Crystal record: AlB5N3As3 (Cm)

The starting structure is that of BN (F-43m), with 1/6 of the B replaced by Al and 1/2 of the N replaced by As in one ordered arrangement.

The geometry is from PBEsol (VASP, 520 eV cutoff) under symmetry constraints. Values from the machine-learned potential PET-OMAD-S follow a separate relaxation.

Computing times, on virtual CPUs of a shared server
Method | k-points | One run
PBEsol (VASP) | 7×7×6 | 4.6 min on 1 CPU
rSCAN (VASP) | 7×7×6 | 7.7 min on 2 CPUs
PET-OMAD-S | n/a | under 1 s on 1 CPU
One run is the wall time to compute the 12-atom cell from scratch, at fixed geometry with those k-points, plus any analysis of its bands, orbitals and charges, which differs between methods.

The density of states is a broadened average over interpolated bands, and can be 20% or more from the value at the Fermi level itself.

data_AlB5N3As3
_symmetry_space_group_name_H-M 'Cm'
_symmetry_Int_Tables_number 8
_cell_length_a 5.333
_cell_length_b 9.212
_cell_length_c 5.367
_cell_angle_alpha 90
_cell_angle_beta 108.96
_cell_angle_gamma 90
loop_
_atom_site_label
_atom_site_fract_x
_atom_site_fract_y
_atom_site_fract_z
B1 0.3141 0.3268 0.9443
B2 0.3404 0.166 0.5431
B3 0.3247 0 0.9492
N1 0.1934 0.3089 0.6362
N2 0.2525 0 0.6402
Al1 0.8559 0 0.567
As1 0.2066 0.1649 0.1233
As2 0.7077 0 0.1

Method | Formation energy (eV/atom) | Volume per atom (Å³) | Bulk modulus (GPa) | Density of states within 0.4 eV of E_F (states/eV per atom)
PBEsol | −0.176 | 10.39 | n/a | 0.06
PET-OMAD-S | −0.187 | 10.40 | 165 | n/a

It has no band gap in PBEsol, and the states at the Fermi level are mainly B p and As p.

At 0 K, PET-OMAD-S finds no imaginary vibration at the zone centre.